Relaxed structures: YSc2N3

One point defect at a time was put into YSc2N3: N vacancy (next to 6 Sc); Y vacancy; Sc-on-Y antisite. The perfect cell has 24 atoms. Its lattice was held, and the atoms relaxed.

A neutral N vacancy (next to 6 Sc) in YSc2N3 (P-3m1), 24-atom cell, relaxed in r2SCAN (VASP):
{"group": "P-3m1", "cell": {"a": 6.566, "c": 8.041}, "sites": [["N", "2d", "1/3", "2/3", 0.818], ["N", "3f", 0, 0.5, 0.5], ["N", "6i", 0.1658, 0.3317, 0.1818], ["Sc", "2d", "1/3", "2/3", 0.3409], ["Sc", "6i", 0.1719, 0.3437, 0.6651], ["Y", "1a", 0, 0, 0], ["Y", "3e", 0, 0.5, 0]]}

A neutral Y vacancy in YSc2N3 (P-3m1), 24-atom cell, relaxed in r2SCAN (VASP):
{"group": "P-3m1", "cell": {"a": 6.566, "c": 8.041}, "sites": [["N", "1b", 0, 0, 0.5], ["N", "2d", "1/3", "2/3", 0.8235], ["N", "3f", 0, 0.5, 0.5], ["N", "6i", 0.1745, 0.3491, 0.1938], ["Sc", "2d", "1/3", "2/3", 0.3456], ["Sc", "6i", 0.1626, 0.3252, 0.6669], ["Y", "3e", 0, 0.5, 0]]}

A neutral Sc-on-Y antisite in YSc2N3 (P-3m1), 24-atom cell, relaxed in r2SCAN (VASP):
{"group": "P-3m1", "cell": {"a": 6.566, "c": 8.041}, "sites": [["N", "1b", 0, 0, 0.5], ["N", "2d", "1/3", "2/3", 0.8206], ["N", "3f", 0, 0.5, 0.5], ["N", "6i", 0.1626, 0.3253, 0.1754], ["Sc", "1a", 0, 0, 0], ["Sc", "2d", "1/3", "2/3", 0.3423], ["Sc", "6i", 0.1653, 0.3307, 0.6627], ["Y", "3e", 0, 0.5, 0]]}
